Relaxed structures: CoFe3B4

Biaxial strain was applied to CoFe3B4 in the (010) plane. Positive strain is tensile. Indices refer to the conventional cell of the ordered crystal (Pm). The atoms and the rest of the lattice relaxed, so that the only stress is the imposed one.

CoFe3B4 (Pm), -1.2% biaxial strain in the (010) plane, spin-polarized, relaxed in PBE (VASP):
{"group": "Pm", "cell": {"a": 3.923, "b": 3.008, "c": 5.304, "beta": 90.39}, "sites": [["B", "1a", 0.1185, 0, 0.963], ["B", "1a", 0.3841, 0, 0.4686], ["B", "1b", 0.622, 0.5, 0.54], ["B", "1b", 0.8755, 0.5, 0.029], ["Co", "1a", 0.6204, 0, 0.8252], ["Fe", "1a", 0.8787, 0, 0.319], ["Fe", "1b", 0.1236, 0.5, 0.6753], ["Fe", "1b", 0.3772, 0.5, 0.1799]]}

CoFe3B4 (Pm), -2.4% biaxial strain in the (010) plane, spin-polarized, relaxed in PBE (VASP):
{"group": "Pm", "cell": {"a": 3.875, "b": 3.051, "c": 5.24, "beta": 90.39}, "sites": [["B", "1a", 0.1196, 0, 0.9631], ["B", "1a", 0.3829, 0, 0.4678], ["B", "1b", 0.6225, 0.5, 0.54], ["B", "1b", 0.8748, 0.5, 0.0297], ["Co", "1a", 0.6205, 0, 0.8249], ["Fe", "1a", 0.8785, 0, 0.3188], ["Fe", "1b", 0.1241, 0.5, 0.6759], ["Fe", "1b", 0.3772, 0.5, 0.1799]]}

CoFe3B4 (Pm), -3.6% biaxial strain in the (010) plane, spin-polarized, relaxed in PBE (VASP):
{"group": "Pm", "cell": {"a": 3.828, "b": 3.105, "c": 5.175, "beta": 90.39}, "sites": [["B", "1a", 0.1218, 0, 0.964], ["B", "1a", 0.3807, 0, 0.466], ["B", "1b", 0.6239, 0.5, 0.5393], ["B", "1b", 0.8736, 0.5, 0.031], ["Co", "1a", 0.6211, 0, 0.8248], ["Fe", "1a", 0.8775, 0, 0.3182], ["Fe", "1b", 0.1252, 0.5, 0.6764], ["Fe", "1b", 0.3763, 0.5, 0.1804]]}

CoFe3B4 (Pm), -3.6% biaxial strain in the (010) plane, other dimensions held, spin-polarized, relaxed in PBE (VASP):
{"group": "Pm", "cell": {"a": 3.828, "b": 2.97, "c": 5.175, "beta": 90.39}, "sites": [["B", "1a", 0.1207, 0, 0.9633], ["B", "1a", 0.3816, 0, 0.4674], ["B", "1b", 0.6238, 0.5, 0.5395], ["B", "1b", 0.8739, 0.5, 0.0303], ["Co", "1a", 0.6207, 0, 0.8249], ["Fe", "1a", 0.8783, 0, 0.3196], ["Fe", "1b", 0.1241, 0.5, 0.676], ["Fe", "1b", 0.3769, 0.5, 0.1792]]}
